TlCdInCl6 (P312)

This crystal was derived from TlHgInCl6 (P312) by replacing Hg by Cd.

We optimised the atoms and lattice with plane-wave HSE06 in our DFT code, keeping the symmetry. We then ran TASK (VASP) on the result. For comparison we relaxed it with r2SCAN (our DFT code) and the machine-learned potential PET-MAD-S 1.6.

Computing times, on virtual CPUs of a shared AMD EPYC server
Method | k-points | One run
HSE06 (our DFT code) | 4×4×4 | 1.7 min on 2 CPUs
r2SCAN (our DFT code) | 4×4×4 | 35 s on 1 CPU
LAK (VASP) | 4×4×4 | not given
TASK (VASP) | 4×4×4 | not given
DD-r2SCANH (VASP) | 2×2×2 | not given
HSE06+BSE (VASP) | 4×4×4 | not given
PET-MAD-S 1.6 | n/a | under 1 s on 1 CPU
One run is the wall time to compute the 9-atom cell from scratch, at fixed geometry with those k-points, plus any analysis of its bands, orbitals and charges, which differs between methods. One run of DD-r2SCANH (VASP) leaves out the run for its permittivity. The time of a method with +BSE in its name includes its semilocal bands and screening, but not the run whose gap it borrows.

Spin-orbit coupling is left out of the properties listed below, though the crystal holds Tl. TASK is a meta-GGA for band gaps, whose exchange depends strongly on the kinetic energy density, with LDA correlation.

Band gap (eV): HSE06 gives 4.41, r2SCAN gives 3.69, TASK gives 4.84
Formation energy (eV/atom): HSE06 gives −1.238, r2SCAN gives −1.361, PET-MAD-S 1.6 gives −1.367
Volume per atom (Å³): HSE06 gives 31.40, r2SCAN gives 30.49, PET-MAD-S 1.6 gives 30.84
Bulk modulus (GPa): PET-MAD-S 1.6 gives 19
Harmonic-mean hole mass (m_e): r2SCAN gives 0.84, TASK gives 1.01
Shear modulus (GPa): PET-MAD-S 1.6 gives 6
Debye temperature from elasticity (K): PET-MAD-S 1.6 gives 138

In HSE06 the gap is indirect. TASK in the program GPAW has no result, as it didn't converge within the allowed steps. Excitons were added by the Bethe-Salpeter equation (HSE06+BSE, in VASP), on r2SCAN bands moved rigidly to the gap of HSE06. In tests, such excitons' binding energies lay 10 to 90% above those of published calculations. The ions are held still. In a polar crystal their screening weakens the real binding, at times severalfold if it is well under 1 eV. The equation's k-mesh and limited bands can put its refractive index 5% off, or 10% near the absorption edge. HSE06's gap is often 1 to 3 eV too narrow in a wide-gap crystal, and about 1 eV in a thin film, which puts the excitons too low by as much, and an index up to 15% too high. In HSE06+BSE, the lowest direct exciton's binding energy is 1.04 eV, the lowest bright exciton's energy is 3.51 eV and the mean refractive index at 589 nm is 2.00. The binding energy counts from the smallest direct gap, and that exciton is dark or weak.

At 0 K, HSE06 finds no imaginary vibration at the zone centre.

The crystal is trigonal (P312). Its primitive cell in POSCAR format:
TlCdInCl6
1.0
6.7538 0 0
-3.3769 5.8489 0
0 0 7.1529
Cl In Cd Tl
6 1 1 1
Direct
0.3766 0.0124 0.7045
0.9876 0.3642 0.7045
0.6358 0.6234 0.7045
0.9876 0.6234 0.2955
0.6358 0.0124 0.2955
0.3766 0.3642 0.2955
0.6667 0.3333 0.5
0.3333 0.6667 0.5
0 0 0

Tl has 6 Cl at 3.28 Å; Cd has 6 Cl at 2.64 Å; In has 6 Cl at 2.54 Å.